MgCd3Hg4Se8 (C2)

This crystal was modelled from MgHgTe2 (C2/c) by replacing Te by Se, then replacing 75% of the Mg by Cd in an ordered pattern.

Method
The geometry is from PBEsol (VASP, 450 eV cutoff) under symmetry constraints. Single-point runs followed with the hybrid HSE06 (VASP) and r2SCAN (VASP).

Computing times, on virtual CPUs of a shared Intel Xeon server
Method | k-points | One run
PBEsol (VASP) | 6×4×6 | 4.1 min on 8 CPUs
r2SCAN (VASP) | 6×4×6 | 6.8 min on 8 CPUs
HSE06 (VASP) | 3×2×3 | 9 min on 16 CPUs
One run is the wall time to compute the 16-atom cell from scratch, at fixed geometry with those k-points, plus any analysis of its bands, orbitals and charges, which differs between methods.

Spin-orbit coupling is left out of the properties listed below, though the crystal holds Hg.

Structure
The crystal is monoclinic, C2 (No. 5), with a = 26.126 Å, b = 4.433 Å, c = 7.078 Å, β = 95.1°. Its sites are Cd 4c (0.2497, 0.101, 0.750), 2b (0, 0.655, 1/2); Mg 2a (0, 0.126, 0); Se 4c (0.0569, 0.488, 0.228), 4c (0.0604, 0.006, 0.737), 4c (0.1893, 0.253, 0.013), 4c (0.3113, 0.254, 0.490); Hg 4c (0.1244, 0.130, 0.369), 4c (0.3752, 0.128, 0.127). Mg has 4 Se at 2.60 to 2.64 Å; Cd has 4 Se at 2.64 to 2.70 Å.

Properties
Property | Method and value
Band gap (eV) | PBEsol gives 0.97, HSE06 gives 1.72, r2SCAN gives 1.33
Formation energy (eV/atom) | PBEsol gives −0.413
Volume per atom (Å³) | PBEsol gives 25.52
Harmonic-mean electron mass (m_e) | PBEsol gives 0.455, r2SCAN gives 0.313
Harmonic-mean hole mass (m_e) | PBEsol gives 0.67, r2SCAN gives 0.71

In PBEsol the gap is indirect; the valence edge is mainly Se p. The machine-learned potential PET-OMat-S has no result, as it relaxes the crystal to another structure.